Relaxed structures: MnPt3

In MnPt3, one Pt atom in 24 was replaced by Al, Sn or Sb. All runs used one cell of 32 atoms, in which the atoms and the lattice relaxed.

Al substituting for Pt in MnPt3 (Pm-3m), 1 in 24, spin-polarized, relaxed in r2SCAN:
{"group": "P4/mmm", "cell": {"a": 7.845, "c": 7.74}, "sites": [["Al", "1a", 0, 0, 0], ["Mn", "4j", 0.2558, 0.2558, 0], ["Mn", "4k", 0.2479, 0.2479, 0.5], ["Pt", "1b", 0, 0, 0.5], ["Pt", "1c", 0.5, 0.5, 0], ["Pt", "1d", 0.5, 0.5, 0.5], ["Pt", "2e", 0, 0.5, 0.5], ["Pt", "2f", 0, 0.5, 0], ["Pt", "8s", 0, 0.246, 0.2408], ["Pt", "8t", 0.2484, 0.5, 0.2518]]}

Al substituting for Pt in MnPt3 (Pm-3m), 1 in 24, spin-polarized, relaxed in PBEsol:
{"group": "P4/mmm", "cell": {"a": 7.762, "c": 7.698}, "sites": [["Al", "1a", 0, 0, 0], ["Mn", "4j", 0.2548, 0.2548, 0], ["Mn", "4k", 0.2485, 0.2485, 0.5], ["Pt", "1b", 0, 0, 0.5], ["Pt", "1c", 0.5, 0.5, 0], ["Pt", "1d", 0.5, 0.5, 0.5], ["Pt", "2e", 0, 0.5, 0.5], ["Pt", "2f", 0, 0.5, 0], ["Pt", "8s", 0, 0.2469, 0.2423], ["Pt", "8t", 0.2488, 0.5, 0.2512]]}

Al substituting for Pt in MnPt3 (Pm-3m), 1 in 24, spin-polarized, relaxed in HSE06:
{"group": "P4/mmm", "cell": {"a": 7.867, "c": 7.753}, "sites": [["Al", "1a", 0, 0, 0], ["Mn", "4j", 0.2569, 0.2569, 0], ["Mn", "4k", 0.2476, 0.2476, 0.5], ["Pt", "1b", 0, 0, 0.5], ["Pt", "1c", 0.5, 0.5, 0], ["Pt", "1d", 0.5, 0.5, 0.5], ["Pt", "2e", 0, 0.5, 0.5], ["Pt", "2f", 0, 0.5, 0], ["Pt", "8s", 0, 0.2454, 0.2401], ["Pt", "8t", 0.2478, 0.5, 0.2523]]}

Sn substituting for Pt in MnPt3 (Pm-3m), 1 in 24, spin-polarized, relaxed in r2SCAN:
{"group": "P4/mmm", "cell": {"a": 7.878, "c": 7.778}, "sites": [["Mn", "4j", 0.2594, 0.2594, 0], ["Mn", "4k", 0.2491, 0.2491, 0.5], ["Pt", "1b", 0, 0, 0.5], ["Pt", "1c", 0.5, 0.5, 0], ["Pt", "1d", 0.5, 0.5, 0.5], ["Pt", "2e", 0, 0.5, 0.5], ["Pt", "2f", 0, 0.5, 0], ["Pt", "8s", 0, 0.2504, 0.2471], ["Pt", "8t", 0.2494, 0.5, 0.252], ["Sn", "1a", 0, 0, 0]]}

Sn substituting for Pt in MnPt3 (Pm-3m), 1 in 24, spin-polarized, relaxed in PBEsol:
{"group": "P4/mmm", "cell": {"a": 7.794, "c": 7.738}, "sites": [["Mn", "4j", 0.2584, 0.2584, 0], ["Mn", "4k", 0.2494, 0.2494, 0.5], ["Pt", "1b", 0, 0, 0.5], ["Pt", "1c", 0.5, 0.5, 0], ["Pt", "1d", 0.5, 0.5, 0.5], ["Pt", "2e", 0, 0.5, 0.5], ["Pt", "2f", 0, 0.5, 0], ["Pt", "8s", 0, 0.2508, 0.248], ["Pt", "8t", 0.2497, 0.5, 0.2514], ["Sn", "1a", 0, 0, 0]]}

Sn substituting for Pt in MnPt3 (Pm-3m), 1 in 24, spin-polarized, relaxed in HSE06:
{"group": "P4/mmm", "cell": {"a": 7.915, "c": 7.765}, "sites": [["Mn", "4j", 0.2599, 0.2599, 0], ["Mn", "4k", 0.249, 0.249, 0.5], ["Pt", "1b", 0, 0, 0.5], ["Pt", "1c", 0.5, 0.5, 0], ["Pt", "1d", 0.5, 0.5, 0.5], ["Pt", "2e", 0, 0.5, 0.5], ["Pt", "2f", 0, 0.5, 0], ["Pt", "8s", 0, 0.2499, 0.2467], ["Pt", "8t", 0.2491, 0.5, 0.2524], ["Sn", "1a", 0, 0, 0]]}

Sb substituting for Pt in MnPt3 (Pm-3m), 1 in 24, spin-polarized, relaxed in r2SCAN:
{"group": "P4/mmm", "cell": {"a": 7.89, "c": 7.772}, "sites": [["Mn", "4j", 0.2607, 0.2607, 0], ["Mn", "4k", 0.2492, 0.2492, 0.5], ["Pt", "1b", 0, 0, 0.5], ["Pt", "1c", 0.5, 0.5, 0], ["Pt", "1d", 0.5, 0.5, 0.5], ["Pt", "2e", 0, 0.5, 0.5], ["Pt", "2f", 0, 0.5, 0], ["Pt", "8s", 0, 0.2506, 0.2469], ["Pt", "8t", 0.2496, 0.5, 0.2522], ["Sb", "1a", 0, 0, 0]]}

Sb substituting for Pt in MnPt3 (Pm-3m), 1 in 24, spin-polarized, relaxed in PBEsol:
{"group": "P4/mmm", "cell": {"a": 7.81, "c": 7.723}, "sites": [["Mn", "4j", 0.2596, 0.2596, 0], ["Mn", "4k", 0.2495, 0.2495, 0.5], ["Pt", "1b", 0, 0, 0.5], ["Pt", "1c", 0.5, 0.5, 0], ["Pt", "1d", 0.5, 0.5, 0.5], ["Pt", "2e", 0, 0.5, 0.5], ["Pt", "2f", 0, 0.5, 0], ["Pt", "8s", 0, 0.251, 0.2476], ["Pt", "8t", 0.2498, 0.5, 0.2517], ["Sb", "1a", 0, 0, 0]]}

Sb substituting for Pt in MnPt3 (Pm-3m), 1 in 24, spin-polarized, relaxed in HSE06:
{"group": "P4/mmm", "cell": {"a": 7.923, "c": 7.76}, "sites": [["Mn", "4j", 0.2613, 0.2613, 0], ["Mn", "4k", 0.2492, 0.2492, 0.5], ["Pt", "1b", 0, 0, 0.5], ["Pt", "1c", 0.5, 0.5, 0], ["Pt", "1d", 0.5, 0.5, 0.5], ["Pt", "2e", 0, 0.5, 0.5], ["Pt", "2f", 0, 0.5, 0], ["Pt", "8s", 0, 0.2501, 0.2459], ["Pt", "8t", 0.2493, 0.5, 0.2525], ["Sb", "1a", 0, 0, 0]]}
